Relaxed structures: NbRuSb

Films of NbRuSb with (110) faces were cut to different thicknesses. Each has the bulk's composition, and bare surfaces. Indices refer to the conventional cell of the ordered crystal (F-43m). The in-plane lattice was held at the bulk's, and all atoms relaxed.

The (110) surface of NbRuSb (F-43m), 4.4 Å film, relaxed in r2SCAN:
6
Lattice="6.1617 0 0 0 4.357 0 0 0 15.1871" pbc="T T F"
Sb 0.093 2.178 6.255
Ru 4.604 0 6.653
Nb 3.005 2.178 6.74
Nb 6.086 0 8.447
Ru 1.524 2.178 8.535
Sb 3.174 0 8.932

The (110) surface of NbRuSb (F-43m), 4.4 Å film, relaxed in PBE:
6
Lattice="6.1896 0 0 0 4.3767 0 0 0 15.1871" pbc="T T F"
Sb 0.098 2.188 6.244
Ru 4.612 0 6.643
Nb 3.027 2.188 6.743
Nb 6.122 0 8.444
Ru 1.517 2.188 8.544
Sb 3.193 0 8.944

The (110) surface of NbRuSb (F-43m), 6.6 Å film, relaxed in r2SCAN:
9
Lattice="6.1617 0 0 0 4.357 0 0 0 17.3743" pbc="T T F"
Sb 0.122 2.178 6.342
Nb 3.088 2.178 6.635
Ru 4.581 0 6.661
Sb 2.987 0 8.687
Nb 6.044 0 8.687
Ru 1.575 2.178 8.687
Ru 4.581 0 10.713
Nb 3.088 2.178 10.739
Sb 0.122 2.178 11.033

The (110) surface of NbRuSb (F-43m), 6.6 Å film, relaxed in PBE:
9
Lattice="6.1896 0 0 0 4.3767 0 0 0 17.3743" pbc="T T F"
Sb 0.121 2.188 6.328
Ru 4.598 0 6.648
Nb 3.105 2.188 6.627
Sb 3.001 0 8.687
Nb 6.079 0 8.687
Ru 1.577 2.188 8.687
Ru 4.598 0 10.726
Nb 3.105 2.188 10.748
Sb 0.121 2.188 11.046

The (110) surface of NbRuSb (F-43m), 8.7 Å film, relaxed in r2SCAN:
12
Lattice="6.1617 0 0 0 4.357 0 0 0 19.5614" pbc="T T F"
Sb 0.138 2.178 6.304
Ru 4.58 0 6.683
Nb 3.1 2.178 6.676
Nb 6.097 0 8.596
Ru 1.546 2.178 8.654
Sb 3.024 0 8.775
Sb 6.105 2.178 10.786
Ru 4.627 0 10.907
Nb 3.016 2.178 10.965
Nb 0.019 0 12.885
Ru 1.499 2.178 12.879
Sb 3.219 0 13.257

The (110) surface of NbRuSb (F-43m), 8.7 Å film, relaxed in PBE:
12
Lattice="6.1896 0 0 0 4.3767 0 0 0 19.5614" pbc="T T F"
Sb 0.132 2.188 6.287
Ru 4.596 0 6.667
Nb 3.116 2.188 6.662
Nb 6.131 0 8.589
Ru 1.554 2.188 8.643
Sb 3.039 0 8.777
Sb 6.134 2.188 10.785
Ru 4.648 0 10.918
Nb 3.036 2.188 10.973
Nb 0.021 0 12.899
Ru 1.502 2.188 12.894
Sb 3.227 0 13.274

The (110) surface of NbRuSb (F-43m), 10.9 Å film, relaxed in r2SCAN:
15
Lattice="6.1617 0 0 0 4.357 0 0 0 21.7486" pbc="T T F"
Sb 0.147 2.178 6.316
Ru 4.59 0 6.674
Nb 3.097 2.178 6.671
Nb 6.091 0 8.623
Sb 3.026 0 8.746
Ru 1.557 2.178 8.674
Ru 4.594 0 10.874
Nb 3.069 2.178 10.874
Sb 6.154 2.178 10.874
Sb 3.026 0 13.003
Nb 6.091 0 13.125
Ru 1.557 2.178 13.075
Ru 4.59 0 15.075
Nb 3.097 2.178 15.078
Sb 0.147 2.178 15.433

The (110) surface of NbRuSb (F-43m), 10.9 Å film, relaxed in PBE:
15
Lattice="6.1896 0 0 0 4.3767 0 0 0 21.7486" pbc="T T F"
Sb 0.136 2.188 6.295
Nb 3.108 2.188 6.647
Ru 4.607 0 6.651
Nb 6.127 0 8.612
Sb 3.042 0 8.739
Ru 1.565 2.188 8.66
Ru 4.62 0 10.874
Nb 3.087 2.188 10.874
Sb 6.187 2.188 10.874
Sb 3.042 0 13.01
Nb 6.127 0 13.137
Ru 1.565 2.188 13.089
Ru 4.607 0 15.097
Nb 3.108 2.188 15.101
Sb 0.136 2.188 15.453
